Crystal record: Zr2HgI2Br2 (C2/m)

Zr2HgI2Br2 was built from Ti2HgBr4 (C2/m) by replacing 50% of the Br by I in an ordered pattern, then replacing Ti by Zr.

How was it computed?
The geometry is from r2SCAN (our DFT code, 500 eV cutoff) under symmetry constraints. Values from the hybrid HSE06 (our DFT code) and PBEsol (our DFT code) follow a separate relaxation.

Computing times, on virtual CPUs of a shared AMD EPYC server
Method | k-points | One run
r2SCAN (our DFT code) | 7×4×7 | 1.8 min on 1 CPU
PBEsol (our DFT code) | 7×4×7 | 69 s on 1 CPU
r2SCAN+rVV10 (VASP) | 7×4×7 | not given
HISS (our DFT code) | 4×3×4 | 81 s on 2 CPUs
HSE06 (our DFT code) | 4×3×4 | 83 s on 2 CPUs
One run is the wall time to compute the 7-atom cell from scratch, at fixed geometry with those k-points, plus any analysis of its bands, orbitals and charges, which differs between methods. Semilocal runs correct the energies, forces and stresses of HISS (our DFT code) and HSE06 (our DFT code) for a coarse k-mesh, and a single run's time leaves them out.

Spin-orbit coupling is left out of the properties listed below, though the crystal holds Hg and I. The formation energy's elemental references include the Br2 molecule and the I2 molecule. The HSE06 k-mesh is coarse, which can put its gap about 0.05 eV off.

Where are the atoms?
{"space_group": "C2/m (No. 12)", "abc_angstrom": [19.5, 3.641, 6.622], "angles": [90, 95.96, 90], "sites": [["Zr", "4i", 0.2524, 0, 0.3064], ["I", "4i", 0.1351, 0, 0.5455], ["Br", "4i", 0.6737, 0, 0.0546], ["Hg", "2a", 0, 0, 0]]}

What is known of its stability?
At 0 K, r2SCAN finds no imaginary vibration at the zone centre, though PBEsol finds a vibration that is very soft or unstable.

What does the calculation predict?
Property | r2SCAN | HSE06 | PBEsol
Band gap (eV) | 0.64 | 1.05 | 0.49
Formation energy (eV/atom) | −1.176 | −1.114 | −1.091
Volume per atom (Å³) | 33.40 | 36.68 | 31.39
Bulk modulus (GPa) | n/a | n/a | 15
Harmonic-mean electron mass (m_e) | 0.949 | n/a | n/a

In r2SCAN the gap is indirect; the valence edge is mainly Zr d; the conduction edge is mainly Zr d. Local-orbital LDA in the program SIESTA disagrees on the volume per atom, giving 27.93 Å³. rMS-RPBEl in the program VASP has no result, as its relaxation didn't settle in 14 steps.